Relaxed structures: Cr2WO6

In Cr2WO6, the spins of the Cr atoms were started parallel, alternating in sign from one plane of Cr to the next, or absent. The atoms, the lattice and the sizes of the moments relaxed in each state.

Cr2WO6 (P42/mnm), spins ferromagnetic, relaxed in PBEsol (VASP):
{"group": "P4_2/mnm", "cell": {"a": 4.568, "c": 8.811}, "sites": [["Cr", "4e", 0, 0, 0.1672], ["O", "4g", 0.1973, 0.8027, 0], ["O", "8j", 0.1986, 0.8014, 0.3384], ["W", "2b", 0, 0, 0.5]]}

Cr2WO6 (P42/mnm), spins alternating (100) planes, relaxed in PBEsol (VASP):
{"group": "P4_2/mnm", "cell": {"a": 4.568, "c": 8.76}, "sites": [["Cr", "4e", 0, 0, 0.1676], ["O", "4f", 0.1972, 0.1972, 0], ["O", "8j", 0.1996, 0.1996, 0.3375], ["W", "2b", 0, 0, 0.5]]}

Cr2WO6 (P42/mnm), no spin, relaxed in PBEsol (VASP):
{"group": "P4_2/mnm", "cell": {"a": 4.625, "c": 8.125}, "sites": [["Cr", "4e", 0, 0, 0.1752], ["O", "4g", 0.2021, 0.7979, 0], ["O", "8j", 0.215, 0.785, 0.329], ["W", "2b", 0, 0, 0.5]]}
